Crystal record: Ni3In2VO8 (R-3m)

The starting structure is that of V2AlO4 (R-3m), with the V on one of its sites replaced by Ni, and Al replaced by In.

Method
VASP relaxed the atoms and the lattice in PBE+U, with PBE PAW potentials (O, V_pv, Ni_pv, In_d), a 520 eV cutoff, Gaussian smearing of 0.05 eV, U = 3.25 eV on V d, U = 6.2 eV on Ni d and 5×5×5 k-points along the computed cell's own vectors. r2SCAN was run once at that geometry, with no U, from the same starting spins. The spins are collinear and spin–orbit coupling is left out, so no moment has an orbital part. An atom's moment is the part within a sphere round it, so the atoms' moments needn't add up to the cell's. In a test, such moments on V to Ni lay typically 0.2 to 0.4 μB from measured ordered moments. In a test, a search of spin orders like the one below ended with antiparallel spins for three in four known antiferromagnets, and with parallel ones for seven in eight ferromagnets.

Computing times, on virtual CPUs of a shared server
Method | k-points | Work | Runs | Total CPU time
PBE+U (VASP) | 5×5×5 | 1 cell of 14 atoms, relaxed | 10 | 6.7 h
r2SCAN (VASP) | 5×5×5 | 1 cell of 14 atoms, fixed geometry | 1 | 34 min
A total includes any relaxation, mostly from another method's geometry, and further runs for band edges, spin states, other properties or references, whose cells and meshes can differ.

The PBE+U formation energy is against the pure elements, each relaxed by the same method but with no U on V or Ni. It includes the fitted corrections of Wang et al. (2021) that the Materials Project uses: −0.687 eV for each O, −1.700 eV for each V and −2.541 eV for each Ni. In a test on known compounds, such values lay typically 0.05 eV per atom from measured enthalpies, and over 0.18 in one case of ten. It doesn't show whether the crystal is stable against other compounds.

Structure
The crystal is trigonal (R-3m). Its 14-atom cell in JSON:
{"lattice_angstrom": [[3.0665, 1.7704, 5.0404], [-3.0665, 1.7704, 5.0404], [0.0, -3.5409, 5.0404]], "species": ["O", "O", "O", "O", "O", "O", "O", "O", "V", "Ni", "Ni", "Ni", "In", "In"], "fractional": [[0.2161, 0.7723, 0.7723], [0.2277, 0.2277, 0.7839], [0.2277, 0.7839, 0.2277], [0.2317, 0.2317, 0.2317], [0.7723, 0.7723, 0.2161], [0.7839, 0.2277, 0.2277], [0.7723, 0.2161, 0.7723], [0.7683, 0.7683, 0.7683], [0.0, 0.0, 0.0], [0.0, 0.5, 0.0], [0.5, 0.0, 0.0], [0.0, 0.0, 0.5], [0.633, 0.633, 0.633], [0.367, 0.367, 0.367]]}

Spin moments in μB, in the same order of atoms:
PBE+U: 0.04 0.04 0.04 0.07 0.04 0.04 0.04 0.07 1.10 1.78 1.78 1.78 0.03 0.03
r2SCAN: 0.07 0.07 0.07 0.11 0.07 0.07 0.07 0.11 1.15 1.65 1.65 1.65 0.03 0.03

Results
Property | Method and value
Net spin moment of the 14-atom cell | PBE+U gives 7.00 μB, r2SCAN gives 6.99 μB
Formation energy | PBE+U gives −1.756 eV/atom
Volume | PBE+U gives 11.73 Å³ per atom

In PBE+U the state given has parallel spins, and a gap at the computed k-points. Its spins started with sizes of 3 μB on V and 3 μB on Ni. The crystal was first relaxed from a start with parallel spins, and two other patterns of signs were then tried at that geometry. The first state is the one given. The nearest other had antiparallel spins that cancel, and lay 1 meV per atom of Ni or V above it. So small a difference leaves the true order open. The relaxation kept the symmetry of the atoms and their starting spins. Any distortions of under 0.02 Å were then averaged out.